Relaxed structures: HfZr3Sb2As2

In HfZr3Sb2As2, one As atom in 8 (next to 6 Zr) was replaced by Zn, Ge or Bi. All runs used one cell of 32 atoms, in which the atoms and the lattice relaxed.

HfZr3Sb2As2 (P3m1), relaxed in HSE12:
{"group": "P3m1", "cell": {"a": 3.899, "c": 13.27}, "sites": [["As", "1c", "2/3", "1/3", 0.392], ["As", "1c", "2/3", "1/3", 0.8945], ["Hf", "1a", 0, 0, 0.0003], ["Sb", "1a", 0, 0, 0.6428], ["Sb", "1b", "1/3", "2/3", 0.1411], ["Zr", "1a", 0, 0, 0.2845], ["Zr", "1b", "1/3", "2/3", 0.4994], ["Zr", "1b", "1/3", "2/3", 0.7856]]}

Zn substituting for As (next to 6 Zr) in HfZr3Sb2As2 (P3m1), 1 in 8, relaxed in r2SCAN:
{"group": "P3m1", "cell": {"a": 7.843, "c": 13.358}, "sites": [["As", "1a", 0, 0, 0.8957], ["As", "3d", 0, 0.5, 0.8955], ["As", "3d", 0.0001, 0.5, 0.3916], ["Hf", "1c", "2/3", "1/3", 0.0003], ["Hf", "3d", 0.1664, 0.3328, 0.0006], ["Sb", "1b", "1/3", "2/3", 0.1412], ["Sb", "1c", "2/3", "1/3", 0.6423], ["Sb", "3d", 0.1664, 0.3328, 0.6435], ["Sb", "3d", 0.333, 0.1665, 0.1397], ["Zn", "1a", 0, 0, 0.3918], ["Zr", "1b", "1/3", "2/3", 0.5008], ["Zr", "1b", "1/3", "2/3", 0.7859], ["Zr", "1c", "2/3", "1/3", 0.2825], ["Zr", "3d", 0.1664, 0.3327, 0.2811], ["Zr", "3d", 0.3323, 0.1661, 0.7859], ["Zr", "3d", 0.3335, 0.1667, 0.5022]]}

Zn substituting for As (next to 6 Zr) in HfZr3Sb2As2 (P3m1), 1 in 8, relaxed in PBEsol:
{"group": "P3m1", "cell": {"a": 7.737, "c": 13.299}, "sites": [["As", "1a", 0, 0, 0.8951], ["As", "3d", 0, 0.5, 0.895], ["As", "3d", 0.0001, 0.5, 0.3918], ["Hf", "1c", "2/3", "1/3", 0.0003], ["Hf", "3d", 0.1662, 0.3324, 0.0002], ["Sb", "1b", "1/3", "2/3", 0.1412], ["Sb", "1c", "2/3", "1/3", 0.6425], ["Sb", "3d", 0.1663, 0.3325, 0.6434], ["Sb", "3d", 0.3327, 0.1664, 0.1402], ["Zn", "1a", 0, 0, 0.3918], ["Zr", "1b", "1/3", "2/3", 0.5005], ["Zr", "1b", "1/3", "2/3", 0.786], ["Zr", "1c", "2/3", "1/3", 0.283], ["Zr", "3d", 0.1673, 0.3346, 0.2812], ["Zr", "3d", 0.332, 0.166, 0.7862], ["Zr", "3d", 0.335, 0.1675, 0.5022]]}

Zn substituting for As (next to 6 Zr) in HfZr3Sb2As2 (P3m1), 1 in 8, relaxed in r2SCAN+SOC:
{"group": "P3m1", "cell": {"a": 7.841, "c": 13.357}, "sites": [["As", "1a", 0, 0, 0.8958], ["As", "3d", 0, 0.5, 0.8956], ["As", "3d", 0, 0.5, 0.3916], ["Hf", "1c", "2/3", "1/3", 0.0003], ["Hf", "3d", 0.1664, 0.3328, 0.0006], ["Sb", "1b", "1/3", "2/3", 0.1411], ["Sb", "1c", "2/3", "1/3", 0.6423], ["Sb", "3d", 0.1664, 0.3328, 0.6436], ["Sb", "3d", 0.333, 0.1665, 0.1396], ["Zn", "1a", 0, 0, 0.3916], ["Zr", "1b", "1/3", "2/3", 0.5008], ["Zr", "1b", "1/3", "2/3", 0.786], ["Zr", "1c", "2/3", "1/3", 0.2824], ["Zr", "3d", 0.1664, 0.3328, 0.281], ["Zr", "3d", 0.3324, 0.1662, 0.786], ["Zr", "3d", 0.3332, 0.1666, 0.5022]]}

Zn substituting for As (next to 6 Zr) in HfZr3Sb2As2 (P3m1), 1 in 8, relaxed in HSE06:
{"group": "P3m1", "cell": {"a": 7.798, "c": 13.34}, "sites": [["As", "1a", 0, 0, 0.8948], ["As", "3d", 0, 0.5, 0.8946], ["As", "3d", 0.0001, 0.5, 0.3919], ["Hf", "1c", "2/3", "1/3", 0.0003], ["Hf", "3d", 0.1661, 0.3321, 0.0003], ["Sb", "1b", "1/3", "2/3", 0.1415], ["Sb", "1c", "2/3", "1/3", 0.6426], ["Sb", "3d", 0.1664, 0.3328, 0.6434], ["Sb", "3d", 0.333, 0.1665, 0.1404], ["Zn", "1a", 0, 0, 0.392], ["Zr", "1b", "1/3", "2/3", 0.5009], ["Zr", "1b", "1/3", "2/3", 0.7856], ["Zr", "1c", "2/3", "1/3", 0.2829], ["Zr", "3d", 0.1673, 0.3347, 0.281], ["Zr", "3d", 0.3315, 0.1658, 0.7858], ["Zr", "3d", 0.3353, 0.1676, 0.5027]]}

Ge substituting for As (next to 6 Zr) in HfZr3Sb2As2 (P3m1), 1 in 8, relaxed in r2SCAN:
{"group": "P3m1", "cell": {"a": 7.852, "c": 13.336}, "sites": [["As", "1a", 0, 0, 0.8955], ["As", "3d", 0, 0.5, 0.8955], ["As", "3d", 0, 0.5, 0.3917], ["Ge", "1a", 0, 0, 0.3917], ["Hf", "1c", "2/3", "1/3", 0.0003], ["Hf", "3d", 0.1667, 0.3333, 0.0004], ["Sb", "1b", "1/3", "2/3", 0.14], ["Sb", "1c", "2/3", "1/3", 0.6433], ["Sb", "3d", 0.1667, 0.3333, 0.6434], ["Sb", "3d", 0.3334, 0.1667, 0.1399], ["Zr", "1b", "1/3", "2/3", 0.5002], ["Zr", "1b", "1/3", "2/3", 0.786], ["Zr", "1c", "2/3", "1/3", 0.2832], ["Zr", "3d", 0.1665, 0.3329, 0.2828], ["Zr", "3d", 0.3331, 0.1665, 0.5006], ["Zr", "3d", 0.3332, 0.1666, 0.7859]]}

Ge substituting for As (next to 6 Zr) in HfZr3Sb2As2 (P3m1), 1 in 8, relaxed in PBEsol:
{"group": "P3m1", "cell": {"a": 7.749, "c": 13.27}, "sites": [["As", "1a", 0, 0, 0.895], ["As", "3d", 0, 0.5, 0.895], ["As", "3d", 0, 0.5, 0.3918], ["Ge", "1a", 0, 0, 0.3918], ["Hf", "1c", "2/3", "1/3", 0.0001], ["Hf", "3d", 0.1666, 0.3331, 0.0002], ["Sb", "1b", "1/3", "2/3", 0.1403], ["Sb", "1c", "2/3", "1/3", 0.6433], ["Sb", "3d", 0.1666, 0.3332, 0.6432], ["Sb", "3d", 0.3333, 0.1666, 0.1404], ["Zr", "1b", "1/3", "2/3", 0.4999], ["Zr", "1b", "1/3", "2/3", 0.7861], ["Zr", "1c", "2/3", "1/3", 0.2836], ["Zr", "3d", 0.1669, 0.3338, 0.283], ["Zr", "3d", 0.3331, 0.1666, 0.7861], ["Zr", "3d", 0.3339, 0.167, 0.5005]]}

Ge substituting for As (next to 6 Zr) in HfZr3Sb2As2 (P3m1), 1 in 8, relaxed in r2SCAN+SOC:
{"group": "P3m1", "cell": {"a": 7.85, "c": 13.333}, "sites": [["As", "1a", 0, 0, 0.8956], ["As", "3d", 0, 0.5, 0.8956], ["As", "3d", 0, 0.5, 0.3917], ["Ge", "1a", 0, 0, 0.3917], ["Hf", "1c", "2/3", "1/3", 0.0003], ["Hf", "3d", 0.1666, 0.3333, 0.0004], ["Sb", "1b", "1/3", "2/3", 0.1399], ["Sb", "1c", "2/3", "1/3", 0.6433], ["Sb", "3d", 0.1667, 0.3333, 0.6434], ["Sb", "3d", 0.3334, 0.1667, 0.1398], ["Zr", "1b", "1/3", "2/3", 0.5001], ["Zr", "1b", "1/3", "2/3", 0.7861], ["Zr", "1c", "2/3", "1/3", 0.2832], ["Zr", "3d", 0.1665, 0.3329, 0.2827], ["Zr", "3d", 0.333, 0.1665, 0.5005], ["Zr", "3d", 0.3333, 0.1666, 0.786]]}

Ge substituting for As (next to 6 Zr) in HfZr3Sb2As2 (P3m1), 1 in 8, relaxed in HSE06:
{"group": "P3m1", "cell": {"a": 7.804, "c": 13.316}, "sites": [["As", "1a", 0, 0, 0.8946], ["As", "3d", 0, 0.5, 0.8946], ["As", "3d", 0, 0.5, 0.392], ["Ge", "1a", 0, 0, 0.392], ["Hf", "1c", "2/3", "1/3", 0.0003], ["Hf", "3d", 0.1666, 0.3332, 0.0004], ["Sb", "1b", "1/3", "2/3", 0.1407], ["Sb", "1c", "2/3", "1/3", 0.6432], ["Sb", "3d", 0.1667, 0.3333, 0.6431], ["Sb", "3d", 0.3334, 0.1667, 0.1407], ["Zr", "1b", "1/3", "2/3", 0.5001], ["Zr", "1b", "1/3", "2/3", 0.7857], ["Zr", "1c", "2/3", "1/3", 0.2838], ["Zr", "3d", 0.1667, 0.3334, 0.2832], ["Zr", "3d", 0.3331, 0.1666, 0.7856], ["Zr", "3d", 0.3336, 0.1668, 0.5006]]}

Bi substituting for As (next to 6 Zr) in HfZr3Sb2As2 (P3m1), 1 in 8, relaxed in r2SCAN:
{"group": "P3m1", "cell": {"a": 7.931, "c": 13.314}, "sites": [["As", "1a", 0, 0, 0.8952], ["As", "3d", 0, 0.5, 0.8957], ["As", "3d", 0.5, 0, 0.3918], ["Bi", "1a", 0, 0, 0.3914], ["Hf", "1c", "2/3", "1/3", 0.9999], ["Hf", "3d", 0.164, 0.3279, 0.9989], ["Sb", "1b", "1/3", "2/3", 0.1306], ["Sb", "1c", "2/3", "1/3", 0.6523], ["Sb", "3d", 0.1666, 0.3331, 0.6432], ["Sb", "3d", 0.3332, 0.1666, 0.1402], ["Zr", "1b", "1/3", "2/3", 0.5009], ["Zr", "1b", "1/3", "2/3", 0.7866], ["Zr", "1c", "2/3", "1/3", 0.2825], ["Zr", "3d", 0.1797, 0.3594, 0.2781], ["Zr", "3d", 0.3285, 0.1643, 0.7875], ["Zr", "3d", 0.3586, 0.1793, 0.5052]]}

Bi substituting for As (next to 6 Zr) in HfZr3Sb2As2 (P3m1), 1 in 8, relaxed in PBEsol:
{"group": "P3m1", "cell": {"a": 7.831, "c": 13.232}, "sites": [["As", "1a", 0, 0, 0.8945], ["As", "3d", 0, 0.5, 0.3919], ["As", "3d", 0.0001, 0.5001, 0.8953], ["Bi", "1a", 0, 0, 0.3915], ["Hf", "1c", "2/3", "1/3", 0.9997], ["Hf", "3d", 0.1639, 0.3279, 0.9986], ["Sb", "1b", "1/3", "2/3", 0.1306], ["Sb", "1c", "2/3", "1/3", 0.6525], ["Sb", "3d", 0.1664, 0.3327, 0.6431], ["Sb", "3d", 0.3328, 0.1664, 0.1407], ["Zr", "1b", "1/3", "2/3", 0.5007], ["Zr", "1b", "1/3", "2/3", 0.7867], ["Zr", "1c", "2/3", "1/3", 0.2829], ["Zr", "3d", 0.1796, 0.3592, 0.2783], ["Zr", "3d", 0.329, 0.1645, 0.7877], ["Zr", "3d", 0.3585, 0.1793, 0.5051]]}

Bi substituting for As (next to 6 Zr) in HfZr3Sb2As2 (P3m1), 1 in 8, relaxed in r2SCAN+SOC:
{"group": "P3m1", "cell": {"a": 7.929, "c": 13.309}, "sites": [["As", "1a", 0, 0, 0.8952], ["As", "3d", 0, 0.5, 0.8958], ["As", "3d", 0.5, 0, 0.3918], ["Bi", "1a", 0, 0, 0.3913], ["Hf", "1c", "2/3", "1/3", 0.9999], ["Hf", "3d", 0.164, 0.3279, 0.9988], ["Sb", "1b", "1/3", "2/3", 0.1306], ["Sb", "1c", "2/3", "1/3", 0.6522], ["Sb", "3d", 0.1665, 0.3331, 0.6432], ["Sb", "3d", 0.3331, 0.1666, 0.1401], ["Zr", "1b", "1/3", "2/3", 0.5008], ["Zr", "1b", "1/3", "2/3", 0.7866], ["Zr", "1c", "2/3", "1/3", 0.2825], ["Zr", "3d", 0.1797, 0.3594, 0.278], ["Zr", "3d", 0.3286, 0.1643, 0.7876], ["Zr", "3d", 0.3585, 0.1793, 0.5052]]}

Bi substituting for As (next to 6 Zr) in HfZr3Sb2As2 (P3m1), 1 in 8, relaxed in HSE06:
{"group": "P3m1", "cell": {"a": 7.883, "c": 13.285}, "sites": [["As", "1a", 0, 0, 0.8942], ["As", "3d", 0, 0.5, 0.392], ["As", "3d", 0.0001, 0.5, 0.8948], ["Bi", "1a", 0, 0, 0.3916], ["Hf", "1c", "2/3", "1/3", 0.9998], ["Hf", "3d", 0.1639, 0.3278, 0.9987], ["Sb", "1b", "1/3", "2/3", 0.1314], ["Sb", "1c", "2/3", "1/3", 0.652], ["Sb", "3d", 0.1666, 0.3331, 0.6429], ["Sb", "3d", 0.3332, 0.1666, 0.141], ["Zr", "1b", "1/3", "2/3", 0.5007], ["Zr", "1b", "1/3", "2/3", 0.7863], ["Zr", "1c", "2/3", "1/3", 0.2832], ["Zr", "3d", 0.1795, 0.3589, 0.2788], ["Zr", "3d", 0.3285, 0.1642, 0.7872], ["Zr", "3d", 0.3581, 0.1791, 0.505]]}

Bi substituting for As (next to 6 Zr) in HfZr3Sb2As2 (P3m1), 1 in 8, relaxed in HSE12:
{"group": "P3m1", "cell": {"a": 7.876, "c": 13.269}, "sites": [["As", "1a", 0, 0, 0.8942], ["As", "3d", 0, 0.5, 0.3921], ["As", "3d", 0, 0.5, 0.8947], ["Bi", "1a", 0, 0, 0.3917], ["Hf", "1c", "2/3", "1/3", 0.9998], ["Hf", "3d", 0.1638, 0.3277, 0.9987], ["Sb", "1b", "1/3", "2/3", 0.1315], ["Sb", "1c", "2/3", "1/3", 0.6519], ["Sb", "3d", 0.1666, 0.3332, 0.6429], ["Sb", "3d", 0.3332, 0.1666, 0.1411], ["Zr", "1b", "1/3", "2/3", 0.5007], ["Zr", "1b", "1/3", "2/3", 0.7862], ["Zr", "1c", "2/3", "1/3", 0.2832], ["Zr", "3d", 0.1794, 0.3589, 0.2788], ["Zr", "3d", 0.3283, 0.1641, 0.7872], ["Zr", "3d", 0.3581, 0.179, 0.505]]}
